Relaxed structures: LiZrNbCu

One point defect at a time was put into LiZrNbCu: Zr-on-Li antisite (next to 2 Cu, 2 Li, 6 Nb and 1 Zr); Nb-on-Li antisite (next to 2 Cu, 2 Li, 6 Nb and 1 Zr). The perfect cell has 32 atoms. Its lattice was held, and the atoms relaxed.

A neutral Zr-on-Li antisite (next to 2 Cu, 2 Li, 6 Nb and 1 Zr) in LiZrNbCu (Pmm2), 32-atom cell, relaxed in PBE:
{"group": "Fmm2", "cell": {"a": 8.686, "b": 10.875, "c": 22.497}, "sites": [["Cu", "8b", 0.25, 0.25, 0.1587], ["Cu", "8c", 0, 0.1164, 0.9701], ["Cu", "8c", 0, 0.1483, 0.4655], ["Cu", "8d", 0.2431, 0, 0.6538], ["Li", "4a", 0, 0, 0.7159], ["Li", "8c", 0, 0.243, 0.7146], ["Li", "16e", 0.2423, 0.1323, 0.9076], ["Nb", "8c", 0, 0.1187, 0.1013], ["Nb", "8c", 0, 0.1279, 0.6043], ["Nb", "16e", 0.2414, 0.1284, 0.7725], ["Zr", "4a", 0, 0, 0.2275], ["Zr", "4a", 0, 0, 0.3615], ["Zr", "4a", 0, 0, 0.852], ["Zr", "8b", 0.25, 0.25, 0.027], ["Zr", "8c", 0, 0.2455, 0.3446], ["Zr", "8d", 0.2263, 0, 0.5213]]}

A neutral Nb-on-Li antisite (next to 2 Cu, 2 Li, 6 Nb and 1 Zr) in LiZrNbCu (Pmm2), 32-atom cell, relaxed in PBE:
{"group": "Fmm2", "cell": {"a": 8.686, "b": 10.875, "c": 22.497}, "sites": [["Cu", "8b", 0.25, 0.25, 0.1576], ["Cu", "8c", 0, 0.1198, 0.9686], ["Cu", "8c", 0, 0.1417, 0.4665], ["Cu", "8d", 0.2475, 0, 0.6556], ["Li", "4a", 0, 0, 0.7169], ["Li", "8c", 0, 0.2448, 0.7146], ["Li", "16e", 0.2445, 0.132, 0.9069], ["Nb", "4a", 0, 0, 0.2341], ["Nb", "8c", 0, 0.1207, 0.1049], ["Nb", "8c", 0, 0.1255, 0.6052], ["Nb", "16e", 0.2486, 0.1268, 0.7695], ["Zr", "4a", 0, 0, 0.3616], ["Zr", "4a", 0, 0, 0.8516], ["Zr", "8b", 0.25, 0.25, 0.0265], ["Zr", "8c", 0, 0.2486, 0.3435], ["Zr", "8d", 0.2375, 0, 0.5223]]}
